Relaxed structures: ScMnO3

In ScMnO3, every O atom was replaced by S or Se. Each began in the structure of ScMnO3, and the atoms and the lattice relaxed within its symmetry.

ScMnO3 (P21/c), spin-polarized, not the ground state, relaxed in r2SCAN (VASP):
{"group": "P2_1/c", "cell": {"a": 5.045, "b": 5.393, "c": 8.922, "beta": 120.77}, "sites": [["Mn", "2a", 0, 0, 0], ["Mn", "2d", 0.5, 0, 0.5], ["O", "4e", 0.1286, 0.6887, 0.9448], ["O", "4e", 0.2073, 0.1816, 0.9087], ["O", "4e", 0.4147, 0.5676, 0.7682], ["Sc", "4e", 0.2077, 0.5751, 0.2339]]}

ScMnO3 (P21/c), spin-polarized, not the ground state, relaxed in PBEsol (VASP):
{"group": "P2_1/c", "cell": {"a": 5.002, "b": 5.376, "c": 8.874, "beta": 121.71}, "sites": [["Mn", "2a", 0, 0, 0], ["Mn", "2d", 0.5, 0, 0.5], ["O", "4e", 0.1256, 0.6887, 0.9396], ["O", "4e", 0.219, 0.1845, 0.9156], ["O", "4e", 0.4061, 0.5617, 0.7623], ["Sc", "4e", 0.2115, 0.577, 0.2392]]}

ScMnS3 (Pnma), spin-polarized, relaxed in PBEsol (VASP):
{"group": "Pnma", "cell": {"a": 6.535, "b": 8.632, "c": 5.933}, "sites": [["Mn", "4a", 0, 0, 0], ["S", "4c", 0.0373, 0.75, 0.8521], ["S", "8d", 0.1778, 0.5654, 0.3268], ["Sc", "4c", 0.1178, 0.25, 0.5482]]}

ScMnSe3 (Pnma), spin-polarized, relaxed in PBEsol (VASP):
{"group": "Pnma", "cell": {"a": 6.891, "b": 9.142, "c": 6.289}, "sites": [["Mn", "4a", 0, 0, 0], ["Sc", "4c", 0.1264, 0.25, 0.5487], ["Se", "4c", 0.036, 0.75, 0.8451], ["Se", "8d", 0.172, 0.5682, 0.3295]]}
